Relaxed structures: Sn7Ge9

In Sn7Ge9, every Sn atom was replaced by Si or Pb. Each began in the structure of Sn7Ge9, and the atoms and the lattice relaxed within its symmetry.

Sn7Ge9 (P3m1), relaxed in HSE06:
{"group": "P3m1", "cell": {"a": 4.281, "c": 28.318}, "sites": [["Ge", "1a", 0, 0, 0.0169], ["Ge", "1a", 0, 0, 0.5096], ["Ge", "1a", 0, 0, 0.7644], ["Ge", "1c", "2/3", "1/3", 0.143], ["Ge", "1c", "2/3", "1/3", 0.2305], ["Ge", "1c", "2/3", "1/3", 0.3954], ["Ge", "1c", "2/3", "1/3", 0.4833], ["Ge", "1c", "2/3", "1/3", 0.7382], ["Ge", "1c", "2/3", "1/3", 0.8909], ["Sn", "1a", 0, 0, 0.1108], ["Sn", "1a", 0, 0, 0.2628], ["Sn", "1a", 0, 0, 0.3631], ["Sn", "1a", 0, 0, 0.6033], ["Sn", "1a", 0, 0, 0.8588], ["Sn", "1c", "2/3", "1/3", 0.6444], ["Sn", "1c", "2/3", "1/3", 0.9848]]}

Sn7Ge9 (P3m1), relaxed in HISS+SOC:
{"group": "P3m1", "cell": {"a": 4.248, "c": 28.116}, "sites": [["Ge", "1a", 0, 0, 0.0169], ["Ge", "1a", 0, 0, 0.5097], ["Ge", "1a", 0, 0, 0.7643], ["Ge", "1c", "2/3", "1/3", 0.143], ["Ge", "1c", "2/3", "1/3", 0.2305], ["Ge", "1c", "2/3", "1/3", 0.3954], ["Ge", "1c", "2/3", "1/3", 0.4833], ["Ge", "1c", "2/3", "1/3", 0.738], ["Ge", "1c", "2/3", "1/3", 0.8909], ["Sn", "1a", 0, 0, 0.1107], ["Sn", "1a", 0, 0, 0.2629], ["Sn", "1a", 0, 0, 0.3631], ["Sn", "1a", 0, 0, 0.6034], ["Sn", "1a", 0, 0, 0.8588], ["Sn", "1c", "2/3", "1/3", 0.6443], ["Sn", "1c", "2/3", "1/3", 0.9847]]}

Si7Ge9 (P3m1), relaxed in r2SCAN:
{"group": "P3m1", "cell": {"a": 3.918, "c": 25.884}, "sites": [["Ge", "1a", 0, 0, 0.0156], ["Ge", "1a", 0, 0, 0.5174], ["Ge", "1a", 0, 0, 0.7668], ["Ge", "1c", "2/3", "1/3", 0.1398], ["Ge", "1c", "2/3", "1/3", 0.2352], ["Ge", "1c", "2/3", "1/3", 0.389], ["Ge", "1c", "2/3", "1/3", 0.4841], ["Ge", "1c", "2/3", "1/3", 0.7332], ["Ge", "1c", "2/3", "1/3", 0.891], ["Si", "1a", 0, 0, 0.1089], ["Si", "1a", 0, 0, 0.2664], ["Si", "1a", 0, 0, 0.3578], ["Si", "1a", 0, 0, 0.6107], ["Si", "1a", 0, 0, 0.8598], ["Si", "1c", "2/3", "1/3", 0.6399], ["Si", "1c", "2/3", "1/3", 0.9843]]}

Si7Ge9 (P3m1), relaxed in PBEsol:
{"group": "P3m1", "cell": {"a": 3.915, "c": 25.833}, "sites": [["Ge", "1a", 0, 0, 0.0155], ["Ge", "1a", 0, 0, 0.5175], ["Ge", "1a", 0, 0, 0.7668], ["Ge", "1c", "2/3", "1/3", 0.1398], ["Ge", "1c", "2/3", "1/3", 0.2353], ["Ge", "1c", "2/3", "1/3", 0.3888], ["Ge", "1c", "2/3", "1/3", 0.4841], ["Ge", "1c", "2/3", "1/3", 0.7331], ["Ge", "1c", "2/3", "1/3", 0.891], ["Si", "1a", 0, 0, 0.1089], ["Si", "1a", 0, 0, 0.2663], ["Si", "1a", 0, 0, 0.3578], ["Si", "1a", 0, 0, 0.6109], ["Si", "1a", 0, 0, 0.8599], ["Si", "1c", "2/3", "1/3", 0.6398], ["Si", "1c", "2/3", "1/3", 0.9844]]}

Si7Ge9 (P3m1), relaxed in HSE06:
{"group": "P3m1", "cell": {"a": 3.923, "c": 25.892}, "sites": [["Ge", "1a", 0, 0, 0.0155], ["Ge", "1a", 0, 0, 0.5175], ["Ge", "1a", 0, 0, 0.7668], ["Ge", "1c", "2/3", "1/3", 0.1398], ["Ge", "1c", "2/3", "1/3", 0.2353], ["Ge", "1c", "2/3", "1/3", 0.3889], ["Ge", "1c", "2/3", "1/3", 0.4841], ["Ge", "1c", "2/3", "1/3", 0.7332], ["Ge", "1c", "2/3", "1/3", 0.891], ["Si", "1a", 0, 0, 0.1089], ["Si", "1a", 0, 0, 0.2664], ["Si", "1a", 0, 0, 0.3578], ["Si", "1a", 0, 0, 0.6109], ["Si", "1a", 0, 0, 0.8599], ["Si", "1c", "2/3", "1/3", 0.6399], ["Si", "1c", "2/3", "1/3", 0.9843]]}

Si7Ge9 (P3m1), relaxed in HISS+SOC:
{"group": "P3m1", "cell": {"a": 3.901, "c": 25.755}, "sites": [["Ge", "1a", 0, 0, 0.0155], ["Ge", "1a", 0, 0, 0.5173], ["Ge", "1a", 0, 0, 0.7667], ["Ge", "1c", "2/3", "1/3", 0.1399], ["Ge", "1c", "2/3", "1/3", 0.2352], ["Ge", "1c", "2/3", "1/3", 0.389], ["Ge", "1c", "2/3", "1/3", 0.4841], ["Ge", "1c", "2/3", "1/3", 0.7333], ["Ge", "1c", "2/3", "1/3", 0.891], ["Si", "1a", 0, 0, 0.1089], ["Si", "1a", 0, 0, 0.2663], ["Si", "1a", 0, 0, 0.3579], ["Si", "1a", 0, 0, 0.6107], ["Si", "1a", 0, 0, 0.8598], ["Si", "1c", "2/3", "1/3", 0.64], ["Si", "1c", "2/3", "1/3", 0.9843]]}

Pb7Ge9 (P3m1), unstable to distortion according to a learned potential, relaxed in PBEsol:
{"group": "P3m1", "cell": {"a": 4.36, "c": 29.392}, "sites": [["Ge", "1a", 0, 0, 0.0179], ["Ge", "1a", 0, 0, 0.5036], ["Ge", "1a", 0, 0, 0.7647], ["Ge", "1c", "2/3", "1/3", 0.1448], ["Ge", "1c", "2/3", "1/3", 0.2283], ["Ge", "1c", "2/3", "1/3", 0.3973], ["Ge", "1c", "2/3", "1/3", 0.4818], ["Ge", "1c", "2/3", "1/3", 0.7428], ["Ge", "1c", "2/3", "1/3", 0.8917], ["Pb", "1a", 0, 0, 0.1106], ["Pb", "1a", 0, 0, 0.2627], ["Pb", "1a", 0, 0, 0.3643], ["Pb", "1a", 0, 0, 0.5971], ["Pb", "1a", 0, 0, 0.8587], ["Pb", "1c", "2/3", "1/3", 0.6489], ["Pb", "1c", "2/3", "1/3", 0.9847]]}

Pb7Ge9 (P3m1), unstable to distortion according to a learned potential, relaxed in HSE06:
{"group": "P3m1", "cell": {"a": 4.387, "c": 29.262}, "sites": [["Ge", "1a", 0, 0, 0.0178], ["Ge", "1a", 0, 0, 0.5055], ["Ge", "1a", 0, 0, 0.7649], ["Ge", "1c", "2/3", "1/3", 0.1441], ["Ge", "1c", "2/3", "1/3", 0.2289], ["Ge", "1c", "2/3", "1/3", 0.3964], ["Ge", "1c", "2/3", "1/3", 0.4816], ["Ge", "1c", "2/3", "1/3", 0.7412], ["Ge", "1c", "2/3", "1/3", 0.8916], ["Pb", "1a", 0, 0, 0.1113], ["Pb", "1a", 0, 0, 0.2618], ["Pb", "1a", 0, 0, 0.3637], ["Pb", "1a", 0, 0, 0.5992], ["Pb", "1a", 0, 0, 0.8594], ["Pb", "1c", "2/3", "1/3", 0.6472], ["Pb", "1c", "2/3", "1/3", 0.9854]]}

Pb7Ge9 (P3m1), unstable to distortion according to a learned potential, relaxed in HISS+SOC:
{"group": "P3m1", "cell": {"a": 4.341, "c": 28.982}, "sites": [["Ge", "1a", 0, 0, 0.0178], ["Ge", "1a", 0, 0, 0.5057], ["Ge", "1a", 0, 0, 0.7652], ["Ge", "1c", "2/3", "1/3", 0.1439], ["Ge", "1c", "2/3", "1/3", 0.229], ["Ge", "1c", "2/3", "1/3", 0.3959], ["Ge", "1c", "2/3", "1/3", 0.4815], ["Ge", "1c", "2/3", "1/3", 0.7412], ["Ge", "1c", "2/3", "1/3", 0.8918], ["Pb", "1a", 0, 0, 0.1112], ["Pb", "1a", 0, 0, 0.2618], ["Pb", "1a", 0, 0, 0.3633], ["Pb", "1a", 0, 0, 0.5994], ["Pb", "1a", 0, 0, 0.8595], ["Pb", "1c", "2/3", "1/3", 0.6472], ["Pb", "1c", "2/3", "1/3", 0.9855]]}

Pb7Ge9 (P3m1), held on the lattice of Sn7Ge9, relaxed in r2SCAN:
{"group": "P3m1", "cell": {"a": 4.28, "c": 28.331}, "sites": [["Ge", "1a", 0, 0, 0.0173], ["Ge", "1a", 0, 0, 0.5048], ["Ge", "1a", 0, 0, 0.7633], ["Ge", "1c", "2/3", "1/3", 0.1443], ["Ge", "1c", "2/3", "1/3", 0.2291], ["Ge", "1c", "2/3", "1/3", 0.3974], ["Ge", "1c", "2/3", "1/3", 0.4831], ["Ge", "1c", "2/3", "1/3", 0.7424], ["Ge", "1c", "2/3", "1/3", 0.8907], ["Pb", "1a", 0, 0, 0.1109], ["Pb", "1a", 0, 0, 0.2627], ["Pb", "1a", 0, 0, 0.3646], ["Pb", "1a", 0, 0, 0.5987], ["Pb", "1a", 0, 0, 0.858], ["Pb", "1c", "2/3", "1/3", 0.6483], ["Pb", "1c", "2/3", "1/3", 0.9845]]}

Pb7Ge9 (P3m1), held on the lattice of Sn7Ge9, relaxed in PBEsol:
{"group": "P3m1", "cell": {"a": 4.269, "c": 28.263}, "sites": [["Ge", "1a", 0, 0, 0.0169], ["Ge", "1a", 0, 0, 0.5031], ["Ge", "1a", 0, 0, 0.7616], ["Ge", "1c", "2/3", "1/3", 0.1445], ["Ge", "1c", "2/3", "1/3", 0.2295], ["Ge", "1c", "2/3", "1/3", 0.3985], ["Ge", "1c", "2/3", "1/3", 0.4844], ["Ge", "1c", "2/3", "1/3", 0.7446], ["Ge", "1c", "2/3", "1/3", 0.8896], ["Pb", "1a", 0, 0, 0.1105], ["Pb", "1a", 0, 0, 0.2638], ["Pb", "1a", 0, 0, 0.3657], ["Pb", "1a", 0, 0, 0.5974], ["Pb", "1a", 0, 0, 0.8565], ["Pb", "1c", "2/3", "1/3", 0.6499], ["Pb", "1c", "2/3", "1/3", 0.9834]]}

Pb7Ge9 (P3m1), held on the lattice of Sn7Ge9, relaxed in HSE06:
{"group": "P3m1", "cell": {"a": 4.282, "c": 28.305}, "sites": [["Ge", "1a", 0, 0, 0.0174], ["Ge", "1a", 0, 0, 0.5052], ["Ge", "1a", 0, 0, 0.764], ["Ge", "1c", "2/3", "1/3", 0.1439], ["Ge", "1c", "2/3", "1/3", 0.2294], ["Ge", "1c", "2/3", "1/3", 0.3966], ["Ge", "1c", "2/3", "1/3", 0.4827], ["Ge", "1c", "2/3", "1/3", 0.7419], ["Ge", "1c", "2/3", "1/3", 0.8911], ["Pb", "1a", 0, 0, 0.1112], ["Pb", "1a", 0, 0, 0.2623], ["Pb", "1a", 0, 0, 0.3639], ["Pb", "1a", 0, 0, 0.599], ["Pb", "1a", 0, 0, 0.8587], ["Pb", "1c", "2/3", "1/3", 0.6478], ["Pb", "1c", "2/3", "1/3", 0.985]]}

Pb7Ge9 (P3m1), held on the lattice of Sn7Ge9, relaxed in HISS+SOC:
{"group": "P3m1", "cell": {"a": 4.249, "c": 28.105}, "sites": [["Ge", "1a", 0, 0, 0.0174], ["Ge", "1a", 0, 0, 0.5055], ["Ge", "1a", 0, 0, 0.7644], ["Ge", "1c", "2/3", "1/3", 0.1438], ["Ge", "1c", "2/3", "1/3", 0.2295], ["Ge", "1c", "2/3", "1/3", 0.3961], ["Ge", "1c", "2/3", "1/3", 0.4824], ["Ge", "1c", "2/3", "1/3", 0.7416], ["Ge", "1c", "2/3", "1/3", 0.8913], ["Pb", "1a", 0, 0, 0.1112], ["Pb", "1a", 0, 0, 0.2622], ["Pb", "1a", 0, 0, 0.3636], ["Pb", "1a", 0, 0, 0.5993], ["Pb", "1a", 0, 0, 0.859], ["Pb", "1c", "2/3", "1/3", 0.6475], ["Pb", "1c", "2/3", "1/3", 0.9852]]}
